Relaxed structures: Pd5Au2Cu

In Pd5Au2Cu, one Pd atom in 20 (site 3 of 3) was replaced by Li or Ni. All runs used one cell of 32 atoms, in which the atoms and the lattice relaxed.

Pd5Au2Cu (Pbam), relaxed in r2SCAN:
{"group": "Pbam", "cell": {"a": 5.589, "b": 11.155, "c": 3.891}, "sites": [["Au", "4h", 0.2351, 0.6212, 0.5], ["Cu", "2c", 0, 0.5, 0], ["Pd", "2a", 0, 0, 0], ["Pd", "4g", 0.0148, 0.2526, 0], ["Pd", "4h", 0.2406, 0.8751, 0.5]]}

Pd5Au2Cu (Pbam), relaxed in PBEsol:
{"group": "Pbam", "cell": {"a": 5.533, "b": 11.05, "c": 3.869}, "sites": [["Au", "4h", 0.2361, 0.6212, 0.5], ["Cu", "2c", 0, 0.5, 0], ["Pd", "2a", 0, 0, 0], ["Pd", "4g", 0.0135, 0.2522, 0], ["Pd", "4h", 0.2411, 0.8747, 0.5]]}

Pd5Au2Cu (Pbam), relaxed in r2SCAN+rVV10:
{"group": "Pbam", "cell": {"a": 5.561, "b": 11.1, "c": 3.872}, "sites": [["Au", "4h", 0.235, 0.6211, 0.5], ["Cu", "2c", 0, 0.5, 0], ["Pd", "2a", 0, 0, 0], ["Pd", "4g", 0.015, 0.2525, 0], ["Pd", "4h", 0.2405, 0.875, 0.5]]}

Pd5Au2Cu (Pbam), relaxed in HSE06:
{"group": "Pbam", "cell": {"a": 5.608, "b": 11.176, "c": 3.892}, "sites": [["Au", "4h", 0.235, 0.6225, 0.5], ["Cu", "2c", 0, 0.5, 0], ["Pd", "2a", 0, 0, 0], ["Pd", "4g", 0.017, 0.2528, 0], ["Pd", "4h", 0.2392, 0.8761, 0.5]]}

Li substituting for Pd (site 3 of 3) in Pd5Au2Cu (Pbam), 1 in 20, relaxed in r2SCAN:
32
Lattice="-5.5633 0.0029 -3.9096 5.5633 -0.0029 -3.9096 0.0059 -11.0967 0" pbc="T T T"
Au 1.484 -9.827 -5.864
Pd -1.322 -9.717 -5.864
Au -1.316 -6.896 -5.864
Pd 1.438 -6.94 -5.864
Pd -1.423 -4.16 -5.864
Au 1.314 -4.171 -5.864
Au -1.435 -1.358 -5.864
Li 1.325 -1.427 -5.864
Cu -2.749 -11.083 -3.939
Cu 2.815 -11.085 -3.88
Pd -2.708 -8.353 -3.903
Pd 2.856 -8.356 -3.917
Pd -5.481 -8.303 -3.903
Pd 0.082 -8.306 -3.916
Pd -2.789 -5.537 -3.908
Cu -0.002 -5.544 -3.913
Pd 2.774 -5.54 -3.911
Cu 5.562 -5.547 -3.906
Pd -0.076 -2.787 -3.905
Pd 5.487 -2.79 -3.914
Pd -2.871 -2.713 -3.892
Pd 2.692 -2.716 -3.928
Pd -5.541 -0.02 -3.901
Pd 0.022 -0.023 -3.919
Au 1.473 -9.754 -1.955
Pd -1.345 -9.709 -1.955
Au -1.31 -6.89 -1.955
Pd 1.44 -6.936 -1.955
Pd -1.453 -4.151 -1.955
Au 1.317 -4.193 -1.955
Pd 1.347 -1.388 -1.955
Au -1.514 -1.327 -1.955

Li substituting for Pd (site 3 of 3) in Pd5Au2Cu (Pbam), 1 in 20, relaxed in PBEsol:
32
Lattice="-5.5123 -0.0001 -3.8818 5.5123 0.0001 -3.8818 -0.0002 -11.0006 0" pbc="T T T"
Cu -0.003 -5.496 -7.76
Au 1.459 -9.735 -5.823
Pd -1.318 -9.63 -5.823
Pd 1.422 -6.883 -5.823
Au -1.309 -6.837 -5.823
Pd -1.41 -4.12 -5.823
Au 1.304 -4.134 -5.823
Li 1.317 -1.41 -5.823
Au -1.42 -1.346 -5.823
Cu -2.734 -10.991 -3.909
Cu 2.778 -10.991 -3.855
Pd -2.691 -8.279 -3.875
Pd 2.822 -8.279 -3.888
Pd -5.439 -8.236 -3.876
Pd 0.073 -8.236 -3.888
Pd -2.764 -5.491 -3.88
Cu -0.003 -5.496 -3.885
Pd 2.748 -5.491 -3.883
Pd -0.072 -2.761 -3.876
Pd 5.44 -2.761 -3.888
Pd -2.84 -2.699 -3.868
Pd 2.672 -2.699 -3.895
Pd -5.496 -0.02 -3.876
Pd 0.016 -0.02 -3.887
Au 1.45 -9.668 -1.941
Pd -1.339 -9.622 -1.941
Pd 1.424 -6.88 -1.941
Au -1.304 -6.832 -1.941
Au 1.307 -4.157 -1.941
Pd -1.44 -4.113 -1.941
Pd 1.333 -1.379 -1.941
Au -1.497 -1.319 -1.941

Li substituting for Pd (site 3 of 3) in Pd5Au2Cu (Pbam), 1 in 20, relaxed in r2SCAN+rVV10:
32
Lattice="-5.5346 0.0011 -3.8916 5.5346 -0.0011 -3.8916 0.0022 -11.0395 0" pbc="T T T"
Au 1.476 -9.778 -5.837
Pd -1.317 -9.666 -5.837
Au -1.31 -6.86 -5.837
Pd 1.431 -6.905 -5.837
Pd -1.421 -4.138 -5.837
Au 1.303 -4.149 -5.837
Au -1.43 -1.351 -5.837
Li 1.317 -1.419 -5.837
Cu -2.739 -11.027 -3.92
Cu 2.796 -11.028 -3.863
Pd -5.453 -8.262 -3.884
Pd -2.694 -8.31 -3.884
Pd 0.082 -8.263 -3.899
Pd 2.841 -8.311 -3.899
Pd -2.777 -5.509 -3.89
Cu -0.003 -5.515 -3.895
Pd 2.758 -5.51 -3.893
Cu 5.531 -5.517 -3.888
Pd -0.079 -2.773 -3.887
Pd 5.455 -2.774 -3.896
Pd -2.861 -2.699 -3.873
Pd 2.674 -2.7 -3.91
Pd -5.512 -0.022 -3.882
Pd 0.023 -0.023 -3.901
Pd -1.336 -9.657 -1.946
Au 1.464 -9.703 -1.946
Au -1.303 -6.854 -1.946
Pd 1.432 -6.901 -1.946
Au 1.307 -4.172 -1.946
Pd -1.448 -4.129 -1.946
Pd 1.337 -1.382 -1.946
Au -1.51 -1.319 -1.946

Li substituting for Pd (site 3 of 3) in Pd5Au2Cu (Pbam), 1 in 20, relaxed in HSE06:
32
Lattice="-5.5798 0.0235 -3.9152 5.5798 -0.0235 -3.9152 0.047 -11.1218 0" pbc="T T T"
Au 1.523 -9.823 -5.873
Pd -1.288 -9.74 -5.873
Au -1.307 -6.922 -5.873
Pd 1.458 -6.949 -5.873
Pd -1.424 -4.175 -5.873
Au 1.33 -4.182 -5.873
Au -1.43 -1.369 -5.873
Li 1.342 -1.434 -5.873
Cu -2.702 -11.092 -3.942
Cu 2.878 -11.115 -3.889
Pd -2.688 -8.357 -3.911
Pd 2.891 -8.381 -3.919
Pd -5.469 -8.302 -3.911
Pd 0.111 -8.325 -3.92
Cu 0.006 -5.556 -3.916
Pd 2.791 -5.566 -3.916
Cu 5.586 -5.58 -3.914
Pd -2.789 -5.542 -3.915
Pd -0.065 -2.796 -3.915
Pd 5.514 -2.819 -3.916
Pd -2.867 -2.709 -3.889
Pd 2.713 -2.733 -3.941
Pd -5.54 -0.004 -3.897
Pd 0.04 -0.028 -3.933
Au 1.508 -9.768 -1.958
Pd -1.309 -9.736 -1.958
Au -1.304 -6.918 -1.958
Pd 1.459 -6.943 -1.958
Pd -1.447 -4.17 -1.958
Au 1.337 -4.19 -1.958
Pd 1.372 -1.389 -1.958
Au -1.477 -1.338 -1.958

Ni substituting for Pd (site 3 of 3) in Pd5Au2Cu (Pbam), 1 in 20, spin-polarized, relaxed in r2SCAN:
32
Lattice="-5.5689 -0.0148 -3.9039 5.5689 0.0148 -3.9039 -0.0296 -11.0882 0" pbc="T T T"
Au 1.483 -9.816 -5.856
Pd -1.348 -9.709 -5.856
Au -1.341 -6.89 -5.856
Pd 1.415 -6.932 -5.856
Pd -1.476 -4.154 -5.856
Au 1.282 -4.171 -5.856
Au -1.467 -1.359 -5.856
Ni 1.322 -1.414 -5.856
Pd 2.66 -2.684 -3.954
Cu -2.779 -11.086 -3.919
Cu 2.79 -11.071 -3.888
Pd -2.728 -8.355 -3.898
Pd -5.505 -8.317 -3.894
Pd 0.064 -8.302 -3.914
Pd 2.841 -8.34 -3.91
Pd -2.819 -5.54 -3.899
Cu -0.028 -5.543 -3.905
Pd 2.75 -5.525 -3.908
Cu 5.54 -5.528 -3.903
Pd -0.101 -2.791 -3.913
Pd 5.468 -2.776 -3.895
Pd -2.909 -2.698 -3.854
Pd -5.516 -0.054 -3.867
Pd 0.053 -0.04 -3.94
Pd -1.339 -9.706 -1.952
Au 1.456 -9.747 -1.952
Au -1.336 -6.893 -1.952
Pd 1.415 -6.925 -1.952
Pd -1.466 -4.155 -1.952
Au 1.295 -4.18 -1.952
Pd 1.342 -1.387 -1.952
Au -1.491 -1.324 -1.952

Ni substituting for Pd (site 3 of 3) in Pd5Au2Cu (Pbam), 1 in 20, spin-polarized, relaxed in PBEsol:
32
Lattice="-5.5108 -0.0192 -3.8713 5.5108 0.0192 -3.8713 -0.0384 -11.0005 0" pbc="T T T"
Pd 0.036 -0.031 -7.716
Au 1.451 -9.731 -5.807
Pd -1.344 -9.628 -5.807
Pd 1.404 -6.879 -5.807
Au -1.328 -6.836 -5.807
Pd -1.46 -4.117 -5.807
Au 1.275 -4.138 -5.807
Ni 1.29 -1.408 -5.807
Au -1.448 -1.344 -5.807
Pd -5.452 -8.257 -3.862
Pd -2.703 -8.289 -3.864
Pd 2.808 -8.27 -3.879
Pd 0.059 -8.237 -3.88
Pd -2.782 -5.499 -3.866
Cu -0.023 -5.496 -3.874
Pd 2.729 -5.48 -3.876
Cu 5.487 -5.477 -3.868
Pd -0.095 -2.759 -3.884
Pd 2.636 -2.677 -3.905
Pd 5.416 -2.74 -3.859
Cu -2.742 -0.012 -3.88
Pd 0.036 -0.031 -3.898
Cu 2.768 0.007 -3.863
Pd -2.875 -2.696 -3.838
Au 1.434 -9.668 -1.936
Pd -1.332 -9.629 -1.936
Pd 1.405 -6.873 -1.936
Au -1.32 -6.836 -1.936
Pd -1.446 -4.112 -1.936
Au 1.282 -4.149 -1.936
Pd 1.314 -1.377 -1.936
Au -1.505 -1.318 -1.936

Ni substituting for Pd (site 3 of 3) in Pd5Au2Cu (Pbam), 1 in 20, spin-polarized, relaxed in r2SCAN+rVV10:
32
Lattice="-5.5398 -0.0152 -3.8859 5.5398 0.0152 -3.8859 -0.0304 -11.0313 0" pbc="T T T"
Au 1.475 -9.767 -5.829
Pd -1.341 -9.658 -5.829
Au -1.333 -6.854 -5.829
Pd 1.41 -6.897 -5.829
Pd -1.47 -4.132 -5.829
Au 1.274 -4.149 -5.829
Au -1.459 -1.351 -5.829
Ni 1.315 -1.407 -5.829
Cu -2.767 -11.03 -3.901
Cu 2.773 -11.015 -3.871
Pd -5.475 -8.274 -3.876
Pd -2.713 -8.312 -3.879
Pd 0.065 -8.259 -3.896
Pd 2.827 -8.297 -3.892
Pd -2.804 -5.512 -3.881
Cu -0.028 -5.514 -3.887
Pd 2.736 -5.497 -3.89
Cu 5.512 -5.499 -3.885
Pd -0.102 -2.776 -3.894
Pd 5.438 -2.761 -3.878
Pd 2.645 -2.672 -3.933
Pd -5.49 -0.053 -3.852
Pd 0.05 -0.038 -3.92
Pd -2.895 -2.687 -3.839
Pd -1.331 -9.655 -1.943
Au 1.449 -9.697 -1.943
Au -1.327 -6.857 -1.943
Pd 1.41 -6.891 -1.943
Au 1.287 -4.159 -1.943
Pd -1.46 -4.133 -1.943
Pd 1.332 -1.38 -1.943
Au -1.487 -1.318 -1.943

Ni substituting for Pd (site 3 of 3) in Pd5Au2Cu (Pbam), 1 in 20, spin-polarized, relaxed in HSE06 (doubtful):
32
Lattice="-5.5893 0.0112 -3.9033 5.5893 -0.0112 -3.9033 0.0221 -11.1289 0" pbc="T T T"
Pd 0.004 -0.015 -7.785
Au 1.492 -9.833 -5.855
Pd -1.339 -9.736 -5.855
Pd 1.469 -6.963 -5.855
Au -1.305 -6.92 -5.855
Pd -1.429 -4.176 -5.855
Au 1.337 -4.192 -5.855
Au -1.461 -1.365 -5.855
Ni 1.336 -1.422 -5.855
Pd -2.7 -8.378 -3.897
Pd 2.889 -8.389 -3.909
Pd -5.488 -8.313 -3.897
Pd 0.102 -8.324 -3.91
Pd -2.783 -5.552 -3.902
Cu 0.017 -5.557 -3.905
Pd 2.806 -5.563 -3.905
Cu -5.573 -5.546 -3.902
Pd -0.067 -2.791 -3.914
Pd 5.522 -2.802 -3.892
Pd -2.88 -2.722 -3.875
Pd 2.71 -2.734 -3.931
Cu -2.802 -0.003 -3.912
Pd 0.004 -0.015 -3.924
Cu 2.787 -0.014 -3.895
Au 1.478 -9.78 -1.952
Pd -1.336 -9.73 -1.952
Pd 1.469 -6.957 -1.952
Au -1.3 -6.915 -1.952
Pd -1.428 -4.168 -1.952
Au 1.342 -4.194 -1.952
Pd 1.346 -1.389 -1.952
Au -1.497 -1.339 -1.952
